Relaxed structures: Sc2TiPt9

One point defect at a time was put into Sc2TiPt9: Sc vacancy; Pt vacancy (site 2 of 4); Pt vacancy (site 3 of 4). The perfect cell has 24 atoms. Its lattice was held, and the atoms relaxed.

Sc2TiPt9 (P4/mmm), relaxed in r2SCAN:
{"group": "P4/mmm", "cell": {"a": 3.96, "c": 11.855}, "sites": [["Pt", "1c", 0.5, 0.5, 0], ["Pt", "2e", 0, 0.5, 0.5], ["Pt", "2h", 0.5, 0.5, 0.3306], ["Pt", "4i", 0, 0.5, 0.1607], ["Sc", "2g", 0, 0, 0.3337], ["Ti", "1a", 0, 0, 0]]}

Sc2TiPt9 (P4/mmm), relaxed in PBEsol:
{"group": "P4/mmm", "cell": {"a": 3.934, "c": 11.792}, "sites": [["Pt", "1c", 0.5, 0.5, 0], ["Pt", "2e", 0, 0.5, 0.5], ["Pt", "2h", 0.5, 0.5, 0.3308], ["Pt", "4i", 0, 0.5, 0.161], ["Sc", "2g", 0, 0, 0.3338], ["Ti", "1a", 0, 0, 0]]}

A neutral Sc vacancy in Sc2TiPt9 (P4/mmm), 24-atom cell, relaxed in r2SCAN:
{"group": "I4mm", "cell": {"a": 5.601, "c": 23.71}, "sites": [["Pt", "4b", 0, 0.5, 0.1662], ["Pt", "4b", 0, 0.5, 0.3347], ["Pt", "4b", 0, 0.5, 0.4991], ["Pt", "8c", 0.2463, 0.2463, 0.7526], ["Pt", "8c", 0.2479, 0.2479, 0.9175], ["Pt", "8c", 0.25, 0.25, 0.0803], ["Sc", "2a", 0, 0, 0.1715], ["Sc", "2a", 0, 0, 0.3331], ["Sc", "2a", 0, 0, 0.6676], ["Ti", "2a", 0, 0, 0.4945], ["Ti", "2a", 0, 0, 0.9989]]}

A neutral Sc vacancy in Sc2TiPt9 (P4/mmm), 24-atom cell, relaxed in PBEsol:
{"group": "I4mm", "cell": {"a": 5.564, "c": 23.585}, "sites": [["Pt", "4b", 0, 0.5, 0.1663], ["Pt", "4b", 0, 0.5, 0.3346], ["Pt", "4b", 0, 0.5, 0.4991], ["Pt", "8c", 0.2465, 0.2465, 0.7525], ["Pt", "8c", 0.2479, 0.2479, 0.9173], ["Pt", "8c", 0.25, 0.25, 0.0805], ["Sc", "2a", 0, 0, 0.1713], ["Sc", "2a", 0, 0, 0.333], ["Sc", "2a", 0, 0, 0.6677], ["Ti", "2a", 0, 0, 0.4949], ["Ti", "2a", 0, 0, 0.9988]]}

A neutral Pt vacancy (site 2 of 4) in Sc2TiPt9 (P4/mmm), 24-atom cell, relaxed in r2SCAN:
{"group": "Fmmm", "cell": {"a": 7.921, "b": 7.921, "c": 23.71}, "sites": [["Pt", "4a", 0, 0, 0], ["Pt", "8c", 0, 0.25, 0.25], ["Pt", "8e", 0.25, 0.25, 0], ["Pt", "8i", 0, 0, 0.1704], ["Pt", "8i", 0, 0, 0.3316], ["Pt", "16j", 0.25, 0.25, 0.1685], ["Pt", "16m", 0, 0.2455, 0.0835], ["Sc", "16n", 0.2401, 0, 0.419], ["Ti", "8d", 0.25, 0, 0.25]]}

A neutral Pt vacancy (site 2 of 4) in Sc2TiPt9 (P4/mmm), 24-atom cell, relaxed in PBEsol:
{"group": "Fmmm", "cell": {"a": 7.869, "b": 7.869, "c": 23.585}, "sites": [["Pt", "4a", 0, 0, 0], ["Pt", "8c", 0, 0.25, 0.25], ["Pt", "8e", 0.25, 0.25, 0], ["Pt", "8i", 0, 0, 0.1701], ["Pt", "8i", 0, 0, 0.3316], ["Pt", "16j", 0.25, 0.25, 0.1684], ["Pt", "16m", 0, 0.245, 0.0836], ["Sc", "16n", 0.2397, 0, 0.4192], ["Ti", "8d", 0.25, 0, 0.25]]}

A neutral Pt vacancy (site 3 of 4) in Sc2TiPt9 (P4/mmm), 24-atom cell, relaxed in r2SCAN:
{"group": "I4mm", "cell": {"a": 5.601, "c": 23.71}, "sites": [["Pt", "2a", 0, 0, 0.0007], ["Pt", "2a", 0, 0, 0.1664], ["Pt", "2a", 0, 0, 0.4989], ["Pt", "2a", 0, 0, 0.6648], ["Pt", "2a", 0, 0, 0.8346], ["Pt", "8c", 0.2482, 0.2482, 0.2508], ["Pt", "8c", 0.2492, 0.2492, 0.419], ["Pt", "8c", 0.2498, 0.2498, 0.5803], ["Sc", "4b", 0, 0.5, 0.1673], ["Sc", "4b", 0, 0.5, 0.3331], ["Ti", "4b", 0, 0.5, 0.4993]]}

A neutral Pt vacancy (site 3 of 4) in Sc2TiPt9 (P4/mmm), 24-atom cell, relaxed in PBEsol:
{"group": "I4mm", "cell": {"a": 5.564, "c": 23.585}, "sites": [["Pt", "2a", 0, 0, 0.0006], ["Pt", "2a", 0, 0, 0.1664], ["Pt", "2a", 0, 0, 0.499], ["Pt", "2a", 0, 0, 0.665], ["Pt", "2a", 0, 0, 0.8346], ["Pt", "8c", 0.2483, 0.2483, 0.2507], ["Pt", "8c", 0.2493, 0.2493, 0.4189], ["Pt", "8c", 0.2498, 0.2498, 0.5805], ["Sc", "4b", 0, 0.5, 0.1674], ["Sc", "4b", 0, 0.5, 0.3331], ["Ti", "4b", 0, 0.5, 0.4993]]}
